TbFe4B4 (P42/n)

The starting structure is that of PrOs4B4 (P42/n), with Pr replaced by Tb, and Os replaced by Fe.

Method
VASP relaxed the atoms and the lattice in PBE, with PBE PAW potentials (B, Fe_pv, Tb_3), a 520 eV cutoff, Gaussian smearing of 0.1 eV and 4×4×7 k-points along the computed cell's own vectors. The spins are collinear and spin–orbit coupling is left out, so no moment has an orbital part. An atom's moment is the part within a sphere round it, so the atoms' moments needn't add up to the cell's. In a test, a search of spin orders like the one below ended with antiparallel spins for three in four known antiferromagnets, and with parallel ones for seven in eight ferromagnets.

Computing times, on virtual CPUs of a shared server
Method | k-points | Work | Runs | Total CPU time
PBE (VASP) | 4×4×7 | 1 cell of 18 atoms, relaxed | 4 | 60 min
A total includes any relaxation, mostly from another method's geometry, and further runs for band edges, spin states, other properties or references, whose cells and meshes can differ.

The 4f electrons of Tb are frozen in the core, as in Tb³⁺, so no computed moment includes theirs. By Hund's rules the free ion has 9 μB, from spin and orbit together, and a crystal's field can lower that. The PBE formation energy is against the pure elements, each relaxed by the same method, and has no fitted corrections. In a test on known compounds, such values lay typically 0.05 eV per atom from measured enthalpies, and over 0.18 in one case of ten. It doesn't show whether the crystal is stable against other compounds.

Structure
The crystal is tetragonal (P42/n). Its 18-atom cell in fractional coordinates:
a, b, c = 6.954, 6.954, 3.813 Å; α, β, γ = 90°, 90°, 90°
B 0.6665 0.8002 0.1064
B 0.3335 0.1998 0.1064
B 0.3002 0.8335 0.6064
B 0.6998 0.1665 0.6064
B 0.8335 0.6998 0.3936
B 0.1665 0.3002 0.3936
B 0.1998 0.6665 0.8936
B 0.8002 0.3335 0.8936
Fe 0.1321 0.3858 0.891
Fe 0.8679 0.6142 0.891
Fe 0.8858 0.3679 0.391
Fe 0.1142 0.6321 0.391
Fe 0.3679 0.1142 0.609
Fe 0.6321 0.8858 0.609
Fe 0.6142 0.1321 0.109
Fe 0.3858 0.8679 0.109
Tb 0 0 0
Tb 0.5 0.5 0.5

Spin moments in μB, without the 4f electrons of Tb, in the same order of atoms:
PBE: −0.01 −0.01 −0.01 −0.01 −0.01 −0.01 −0.01 −0.01 0.21 0.21 0.21 0.21 0.21 0.21 0.21 0.21 −0.03 −0.03

Results
Net spin moment of the 18-atom cell, without the 4f electrons of Tb: PBE gives 1.51 μB
Formation energy: PBE gives −0.485 eV/atom
Volume: PBE gives 10.24 Å³ per atom

In PBE the state given has parallel spins, and no gap or one of under 0.1 eV. Its spins started with sizes of 3 μB on Fe. The crystal was first relaxed from a start with parallel spins, and two other patterns of signs were then tried at that geometry. The first state is the one given. The nearest other had no atom with a moment of 0.1 μB or more, with a net moment of 0.00 μB for this cell, and lay 3 meV per atom of Fe above it. So small a difference leaves the true order open. The relaxation kept the symmetry of the atoms and their starting spins. Any distortions of under 0.02 Å were then averaged out.